Tetragonal Au2Bi2ZrO4Se2 from first principles

Au2Bi2ZrO4Se2 was modelled from Cu2Bi2ZrO4Se2 (I4/mmm) by replacing Cu by Au.

We optimised the atoms and lattice with plane-wave r2SCAN+D3(BJ) in VASP, keeping the symmetry. We then ran the hybrid HSE06+D3(BJ) (VASP) and HLE17 (VASP) on the result. For comparison we relaxed it with rev-vdW-DF2 (VASP).

Computing times, on virtual CPUs of a shared Intel Xeon server
Method | k-points | One run
r2SCAN+D3(BJ) (VASP) | 6×6×6 | 3 min on 4 CPUs
rev-vdW-DF2 (VASP) | 6×6×6 | 2.6 min on 2 CPUs
r2SCAN+rVV10 (VASP) | 6×6×6 | 8.3 min on 4 CPUs
HLE17 (VASP) | 6×6×6 | 6.7 min on 2 CPUs
HSE06+D3(BJ) (VASP) | 4×4×4 | 27 min on 16 CPUs
One run is the wall time to compute the 11-atom cell from scratch, at fixed geometry with those k-points, plus any analysis of its bands, orbitals and charges, which differs between methods. Semilocal runs correct the energies, forces and stresses of HSE06+D3(BJ) (VASP) for a coarse k-mesh, and a single run's time leaves them out.

A machine-learned potential finds that this structure, once disturbed, distorts and gains at least 61 meV per atom. Spin-orbit coupling is left out of the properties listed below, though the crystal holds Bi. HLE17 is the meta-GGA TPSS with its exchange raised by a quarter and its correlation halved, for band gaps. The HSE06+D3(BJ) k-mesh is coarse, which can put its gap about 0.05 eV off.

data_Au2Bi2ZrO4Se2
_symmetry_space_group_name_H-M 'I4/mmm'
_symmetry_Int_Tables_number 139
_cell_length_a 3.808
_cell_length_b 3.808
_cell_length_c 24.96
_cell_angle_alpha 90
_cell_angle_beta 90
_cell_angle_gamma 90
loop_
_atom_site_label
_atom_site_fract_x
_atom_site_fract_y
_atom_site_fract_z
O1 0 0.5 0.0495
Au1 0 0.5 0.25
Se1 0 0 0.1667
Zr1 0 0 0
Bi1 0 0 0.398

Zr has 8 O at 2.27 Å; Bi has 4 O at 2.31 Å.

Property | r2SCAN+D3(BJ) | HSE06+D3(BJ) | rev-vdW-DF2 | HLE17
Band gap (eV) | 0.62 | 1.02 | 0.35 | 0.88
Formation energy (eV/atom) | −1.425 | n/a | −1.381 | n/a
Volume per atom (Å³) | 16.45 | n/a | 16.74 | n/a
Harmonic-mean electron mass (m_e) | n/a | n/a | n/a | 0.243
Harmonic-mean hole mass (m_e) | 0.51 | n/a | 0.52 | 0.68

In r2SCAN+D3(BJ) the gap is indirect.